Relaxed structures: WP2

In WP2, one P atom in 24 (4-fold site) was replaced by Se, Sn or Te. All runs used one cell of 36 atoms, in which the atoms and the lattice relaxed.

Se substituting for P (4-fold site) in WP2 (Cmc21), 1 in 24, relaxed in r2SCAN:
36
Lattice="-4.7826 -5.6067 -5.0062 4.7826 5.5991 -4.9976 4.7826 -5.6067 -5.0062" pbc="T T T"
P 3.186 -6.386 -13.091
W 4.78 -4.557 -12.499
P 1.594 -2.26 -11.511
P 4.787 -2.263 -11.502
P 3.18 -4.842 -10.593
W 1.594 -6.662 -10.002
W 3.191 -1.063 -10.007
W 6.377 -1.063 -9.996
P 1.594 -8.962 -9.009
P -0.006 -3.37 -9.018
P 3.195 -3.37 -9.018
P 6.377 -3.361 -9.002
P 1.594 -0.687 -8.17
P 0.005 -6.389 -8.084
P 3.183 -6.389 -8.084
P 4.785 -0.779 -8.085
W -1.588 -4.558 -7.502
W 1.594 -4.589 -7.524
W 4.777 -4.558 -7.502
W 6.377 1.044 -7.497
W 3.191 1.05 -7.493
P -1.616 -2.252 -6.501
Se 1.594 -2.251 -6.527
P 4.805 -2.252 -6.501
P 3.184 3.344 -6.496
P -0.005 -4.851 -5.587
P 3.193 -4.851 -5.587
P -3.188 -4.828 -5.602
P 1.594 0.771 -5.575
P 4.791 0.765 -5.587
W -0.026 -1.045 -4.978
W 3.214 -1.045 -4.978
W 4.78 4.544 -5.001
P -0.007 -3.363 -4.003
P 3.195 -3.363 -4.003
P 1.594 -0.771 -3.079

Se substituting for P (4-fold site) in WP2 (Cmc21), 1 in 24, relaxed in PBEsol:
36
Lattice="-4.7325 -5.5868 -4.9707 4.7325 5.5795 -4.9626 4.7325 -5.5868 -4.9707" pbc="T T T"
P 3.153 -6.373 -12.998
W 4.729 -4.542 -12.416
P 1.578 -2.278 -11.425
P 4.737 -2.282 -11.416
P 3.146 -4.816 -10.517
W 1.578 -6.636 -9.936
W 3.159 -1.056 -9.944
W 6.31 -1.056 -9.932
P -0.008 -3.332 -8.951
P 3.163 -3.332 -8.951
P 1.578 -8.905 -8.94
P 6.31 -3.323 -8.933
P 1.578 -0.693 -8.113
P 0.004 -6.376 -8.024
P 3.151 -6.376 -8.024
P 4.735 -0.786 -8.027
W 1.578 -4.573 -7.476
W -1.572 -4.544 -7.456
W 4.727 -4.544 -7.456
W 6.31 1.038 -7.451
W 3.158 1.044 -7.446
Se 1.578 -2.264 -6.478
P -1.6 -2.271 -6.45
P 4.755 -2.271 -6.45
P 3.15 3.305 -6.445
P -3.155 -4.802 -5.561
P -0.004 -4.823 -5.547
P 3.159 -4.823 -5.547
P 1.578 0.777 -5.535
P 4.741 0.771 -5.547
W 4.729 4.53 -4.973
W -0.022 -1.039 -4.949
W 3.177 -1.039 -4.949
P -0.006 -3.324 -3.968
P 3.161 -3.324 -3.968
P 1.578 -0.778 -3.056

Sn substituting for P (4-fold site) in WP2 (Cmc21), 1 in 24, relaxed in r2SCAN:
36
Lattice="-4.7857 -5.6589 -5.0589 4.7857 5.6032 -4.9963 4.7857 -5.6589 -5.0589" pbc="T T T"
P 3.2 -6.47 -13.207
W 4.781 -4.638 -12.587
P 1.595 -2.303 -11.589
P 4.783 -2.34 -11.555
P 3.163 -4.901 -10.668
W 1.595 -6.753 -10.111
W 3.189 -1.094 -10.082
W 6.381 -1.1 -10.046
P 1.595 -9.059 -9.117
P 0.019 -3.444 -9.073
P 3.171 -3.444 -9.073
P 6.381 -3.422 -9.063
P -0.016 -6.5 -8.164
P 3.206 -6.5 -8.164
P 1.595 -0.732 -8.233
P 4.777 -0.811 -8.148
W 1.595 -4.791 -7.609
W -1.583 -4.61 -7.552
W 4.773 -4.61 -7.552
W 3.196 1.021 -7.528
W 6.381 1.02 -7.537
P -1.558 -2.27 -6.555
P 4.748 -2.27 -6.555
Sn 1.595 -2.424 -6.521
P 3.193 3.319 -6.496
P -3.19 -4.858 -5.674
P 0.002 -4.885 -5.659
P 3.189 -4.885 -5.659
P 1.595 0.737 -5.585
P 4.813 0.758 -5.609
W 4.787 4.565 -5.023
W -0.057 -1.013 -4.935
W 3.247 -1.013 -4.935
P -0.016 -3.392 -4.049
P 3.207 -3.392 -4.049
P 1.595 -0.761 -3.107

Sn substituting for P (4-fold site) in WP2 (Cmc21), 1 in 24, relaxed in PBEsol:
36
Lattice="-4.7362 -5.639 -5.0246 4.7362 5.5814 -4.96 4.7362 -5.639 -5.0246" pbc="T T T"
P 3.167 -6.459 -13.115
W 4.731 -4.625 -12.504
P 4.736 -2.363 -11.466
P 1.579 -2.326 -11.505
P 3.129 -4.874 -10.595
W 1.579 -6.729 -10.045
W 3.157 -1.093 -10.017
W 6.315 -1.096 -9.981
P 1.579 -9.004 -9.048
P 0.02 -3.404 -9.007
P 3.138 -3.404 -9.007
P 6.315 -3.385 -8.995
P 1.579 -0.738 -8.175
P -0.013 -6.49 -8.104
P 3.171 -6.49 -8.104
P 4.726 -0.82 -8.09
W 1.579 -4.776 -7.567
W -1.566 -4.596 -7.507
W 4.723 -4.596 -7.507
W 3.163 1.014 -7.479
W 6.315 1.013 -7.491
Sn 1.579 -2.432 -6.47
P -1.546 -2.291 -6.503
P 4.703 -2.291 -6.503
P 3.158 3.276 -6.442
P 0.003 -4.859 -5.62
P 3.155 -4.859 -5.62
P -3.157 -4.834 -5.634
P 4.765 0.765 -5.57
P 1.579 0.745 -5.546
W 4.736 4.546 -4.992
W -0.056 -1.006 -4.909
W 3.214 -1.006 -4.909
P -0.018 -3.352 -4.017
P 3.175 -3.352 -4.017
P 1.579 -0.768 -3.085

Te substituting for P (4-fold site) in WP2 (Cmc21), 1 in 24, relaxed in r2SCAN:
36
Lattice="-4.7938 -5.6422 -5.0417 4.7938 5.6151 -5.0113 4.7938 -5.6422 -5.0417" pbc="T T T"
P 3.196 -6.431 -13.173
W 4.788 -4.594 -12.568
P 1.598 -2.285 -11.579
P 4.8 -2.306 -11.552
P 3.171 -4.883 -10.658
W 1.598 -6.72 -10.074
W 3.2 -1.086 -10.074
W 6.392 -1.085 -10.041
P 1.598 -9.022 -9.076
P -0.006 -3.419 -9.078
P 3.202 -3.419 -9.078
P 6.392 -3.394 -9.045
P 1.598 -0.65 -8.277
P 0.003 -6.453 -8.126
P 3.193 -6.453 -8.126
P 4.794 -0.789 -8.132
W 1.598 -4.693 -7.584
W -1.588 -4.59 -7.545
W 4.784 -4.59 -7.545
W 3.202 1.048 -7.526
W 6.392 1.041 -7.538
Te 1.598 -2.314 -6.556
P -1.62 -2.261 -6.539
P 4.816 -2.261 -6.539
P 3.19 3.336 -6.51
P -3.196 -4.851 -5.652
P -0.012 -4.893 -5.623
P 3.208 -4.893 -5.623
P 1.598 0.762 -5.586
P 4.819 0.759 -5.616
W -0.055 -1.032 -4.96
W 3.251 -1.032 -4.96
W 4.789 4.556 -5.033
P -0.02 -3.388 -4.027
P 3.216 -3.388 -4.027
P 1.598 -0.762 -3.086

Te substituting for P (4-fold site) in WP2 (Cmc21), 1 in 24, relaxed in PBEsol:
36
Lattice="-4.7438 -5.6234 -5.008 4.7438 5.5927 -4.9738 4.7438 -5.6234 -5.008" pbc="T T T"
P 3.164 -6.423 -13.082
W 4.737 -4.584 -12.484
P 1.581 -2.309 -11.494
P 4.752 -2.33 -11.463
P 3.136 -4.86 -10.583
W 1.581 -6.698 -10.008
W 3.169 -1.085 -10.011
W 6.325 -1.083 -9.976
P 1.581 -8.969 -9.009
P -0.008 -3.383 -9.012
P 3.17 -3.383 -9.012
P 6.325 -3.36 -8.976
P 1.581 -0.655 -8.221
P 0.003 -6.443 -8.067
P 3.16 -6.443 -8.067
P 4.742 -0.799 -8.074
W 1.581 -4.682 -7.54
W -1.57 -4.578 -7.499
W 4.733 -4.578 -7.499
W 3.17 1.039 -7.476
W 6.325 1.032 -7.492
P -1.604 -2.283 -6.488
Te 1.581 -2.325 -6.51
P 4.767 -2.283 -6.488
P 3.155 3.293 -6.455
P -0.009 -4.866 -5.585
P 3.172 -4.866 -5.585
P -3.163 -4.828 -5.613
P 4.77 0.764 -5.575
P 1.581 0.766 -5.546
W 4.738 4.539 -5.003
W -0.054 -1.026 -4.932
W 3.216 -1.026 -4.932
P -0.019 -3.348 -3.995
P 3.182 -3.348 -3.995
P 1.581 -0.77 -3.064
